Relaxed structures: TaPd9Sb2

One point defect at a time was put into TaPd9Sb2: Ta-on-Pd antisite (site 4 of 4); Sb vacancy; Ta-on-Sb antisite. The perfect cell has 24 atoms. Its lattice was held, and the atoms relaxed.

A neutral Ta-on-Pd antisite (site 4 of 4) in TaPd9Sb2 (P4/mmm), 24-atom cell, relaxed in r2SCAN:
24
Lattice="-3.9724 3.9724 0 -3.9724 -3.9724 0 3.9724 0 12.1623" pbc="T T T"
Pd -5.854 -1.986 0.019
Pd -2.091 -1.986 0.019
Pd -3.972 1.986 1.798
Pd -5.959 0 1.881
Pd -1.986 0 1.881
Ta -3.972 -1.986 2.091
Pd -1.829 -1.986 3.977
Pd -2.143 1.986 3.977
Sb -3.972 -0.017 4.089
Sb 0 0.017 4.089
Pd -3.972 -1.986 6
Pd -1.986 0 6.096
Pd 1.986 0 6.096
Pd 0 -1.986 6.198
Sb -3.972 -0.011 8.033
Sb 0 0.011 8.033
Pd -2.038 -1.986 8.216
Pd -1.934 1.986 8.216
Pd 0 -1.986 10.211
Pd -1.986 0 10.246
Pd 1.986 0 10.246
Pd 0 1.986 10.285
Ta 0 0.047 12.127
Ta 0 3.925 12.127

A neutral Ta-on-Pd antisite (site 4 of 4) in TaPd9Sb2 (P4/mmm), 24-atom cell, relaxed in PBEsol:
24
Lattice="-3.9479 3.9479 0 -3.9479 -3.9479 0 3.9479 0 12.0344" pbc="T T T"
Pd -5.832 -1.974 0.013
Pd -2.064 -1.974 0.013
Pd -3.948 1.974 1.802
Pd -5.922 0 1.875
Pd -1.974 0 1.875
Ta -3.948 -1.974 2.062
Pd -1.834 -1.974 3.947
Pd -2.114 1.974 3.947
Sb -3.948 -0.009 4.048
Sb 0 0.009 4.048
Pd -3.948 -1.974 5.95
Pd -1.974 0 6.031
Pd 1.974 0 6.031
Pd 0 -1.974 6.122
Sb -3.948 -0.011 7.965
Sb 0 0.011 7.965
Pd -2.017 -1.974 8.111
Pd -1.931 1.974 8.111
Pd 0 -1.974 10.096
Pd -1.974 0 10.121
Pd 1.974 0 10.121
Pd 0 1.974 10.156
Ta 0 0.043 12
Ta 0 3.905 12

A neutral Sb vacancy in TaPd9Sb2 (P4/mmm), 24-atom cell, relaxed in r2SCAN:
{"group": "I4mm", "cell": {"a": 5.618, "c": 24.325}, "sites": [["Pd", "4b", 0, 0.5, 0.001], ["Pd", "4b", 0, 0.5, 0.1643], ["Pd", "4b", 0, 0.5, 0.3375], ["Pd", "8c", 0.2476, 0.2476, 0.248], ["Pd", "8c", 0.2483, 0.2483, 0.0796], ["Pd", "8c", 0.2492, 0.2492, 0.4229], ["Sb", "2a", 0, 0, 0.3264], ["Sb", "2a", 0, 0, 0.6662], ["Sb", "2a", 0, 0, 0.826], ["Ta", "2a", 0, 0, 0.0019], ["Ta", "2a", 0, 0, 0.5034]]}

A neutral Sb vacancy in TaPd9Sb2 (P4/mmm), 24-atom cell, relaxed in PBEsol:
{"group": "I4mm", "cell": {"a": 5.583, "c": 24.069}, "sites": [["Pd", "4b", 0, 0.5, 0.0008], ["Pd", "4b", 0, 0.5, 0.1647], ["Pd", "4b", 0, 0.5, 0.3366], ["Pd", "8c", 0.2471, 0.2471, 0.2479], ["Pd", "8c", 0.2481, 0.2481, 0.0802], ["Pd", "8c", 0.2494, 0.2494, 0.422], ["Sb", "2a", 0, 0, 0.3279], ["Sb", "2a", 0, 0, 0.6663], ["Sb", "2a", 0, 0, 0.8268], ["Ta", "2a", 0, 0, 0.0023], ["Ta", "2a", 0, 0, 0.5034]]}

A neutral Ta-on-Sb antisite in TaPd9Sb2 (P4/mmm), 24-atom cell, relaxed in r2SCAN:
{"group": "I4mm", "cell": {"a": 5.618, "c": 24.325}, "sites": [["Pd", "4b", 0, 0.5, 0.0024], ["Pd", "4b", 0, 0.5, 0.162], ["Pd", "4b", 0, 0.5, 0.3363], ["Pd", "8c", 0.2457, 0.2457, 0.2452], ["Pd", "8c", 0.2465, 0.2465, 0.0804], ["Pd", "8c", 0.2496, 0.2496, 0.924], ["Sb", "2a", 0, 0, 0.3303], ["Sb", "2a", 0, 0, 0.6676], ["Sb", "2a", 0, 0, 0.8332], ["Ta", "2a", 0, 0, 0.0021], ["Ta", "2a", 0, 0, 0.1699], ["Ta", "2a", 0, 0, 0.4974]]}

A neutral Ta-on-Sb antisite in TaPd9Sb2 (P4/mmm), 24-atom cell, relaxed in PBEsol:
{"group": "I4mm", "cell": {"a": 5.583, "c": 24.069}, "sites": [["Pd", "4b", 0, 0.5, 0.002], ["Pd", "4b", 0, 0.5, 0.1626], ["Pd", "4b", 0, 0.5, 0.3357], ["Pd", "8c", 0.2458, 0.2458, 0.2459], ["Pd", "8c", 0.2468, 0.2468, 0.0806], ["Pd", "8c", 0.2496, 0.2496, 0.9231], ["Sb", "2a", 0, 0, 0.3314], ["Sb", "2a", 0, 0, 0.6676], ["Sb", "2a", 0, 0, 0.8329], ["Ta", "2a", 0, 0, 0.0019], ["Ta", "2a", 0, 0, 0.1693], ["Ta", "2a", 0, 0, 0.4976]]}
